Relaxed structures: IrO2

One point defect at a time was put into IrO2: O vacancy; Ir vacancy; C interstitial. The perfect cell has 24 atoms. Its lattice was held, and the atoms relaxed.

A neutral C interstitial in IrO2 (P42/mnm), 24-atom cell, relaxed in PBE (VASP):
25
Lattice="4.5403 4.5403 0 4.5403 -4.5403 0 -4.5403 0 -6.3793" pbc="T T T"
O -2.968 1.164 -6.375
O 0.954 -0.933 -4.887
O 3.793 0.829 -4.853
Ir 2.329 -2.342 -4.812
O -0.695 0.93 -4.835
Ir 2.394 2.213 -4.838
O 0.874 3.532 -4.83
C 3.239 3.329 -3.501
Ir 0.199 -0.027 -3.287
O 1.405 -3.172 -3.238
O 3.141 -1.421 -3.241
Ir 4.558 -0.08 -3.233
O 1.593 1.405 -3.211
O 2.384 3.817 -2.687
Ir 2.335 -2.362 -1.656
O 0.94 -0.972 -1.658
O 3.86 -3.654 -1.647
O 5.113 -1.189 -1.558
O 3.726 0.849 -1.645
Ir 2.241 2.222 -1.553
Ir 0.067 -0.101 -0.053
Ir 4.553 -0.059 -0.067
O 6.019 1.221 -0.141
O 3.138 -1.452 -0.046
O 3.138 3.104 -0.016
